Relaxed structures: Ba2ZrTiO6

Shear strain was applied to Ba2ZrTiO6 between [100] and [001]. The strain is the decrease of the right angle between them, in hundredths of a radian. Only the atoms relaxed in the strained cells.

Ba2ZrTiO6 (P4/mmm), +1.2% shear strain between [100] and [001], relaxed in PBEsol (Quantum ESPRESSO):
{"group": "P2/m", "cell": {"a": 4.1, "b": 4.1, "c": 8.13, "beta": 90.69}, "sites": [["Ba", "2n", 0.4998, 0.5, 0.2605], ["O", "1b", 0, 0.5, 0], ["O", "1d", 0.5, 0, 0], ["O", "1f", 0, 0.5, 0.5], ["O", "1g", 0.5, 0, 0.5], ["O", "2m", 0.001, 0, 0.7383], ["Ti", "1c", 0, 0, 0.5], ["Zr", "1a", 0, 0, 0]]}

Ba2ZrTiO6 (P4/mmm), +2.4% shear strain between [100] and [001], relaxed in PBEsol (Quantum ESPRESSO):
{"group": "P2/m", "cell": {"a": 4.1, "b": 4.1, "c": 8.13, "beta": 91.38}, "sites": [["Ba", "2n", 0.4996, 0.5, 0.2605], ["O", "1b", 0, 0.5, 0], ["O", "1d", 0.5, 0, 0], ["O", "1f", 0, 0.5, 0.5], ["O", "1g", 0.5, 0, 0.5], ["O", "2m", 0.002, 0, 0.7383], ["Ti", "1c", 0, 0, 0.5], ["Zr", "1a", 0, 0, 0]]}

Ba2ZrTiO6 (P4/mmm), +3.6% shear strain between [100] and [001], relaxed in PBEsol (Quantum ESPRESSO):
{"group": "P2/m", "cell": {"a": 4.1, "b": 4.1, "c": 8.131, "beta": 92.06}, "sites": [["Ba", "2n", 0.4994, 0.5, 0.2605], ["O", "1b", 0, 0.5, 0], ["O", "1d", 0.5, 0, 0], ["O", "1f", 0, 0.5, 0.5], ["O", "1g", 0.5, 0, 0.5], ["O", "2m", 0.003, 0, 0.7383], ["Ti", "1c", 0, 0, 0.5], ["Zr", "1a", 0, 0, 0]]}
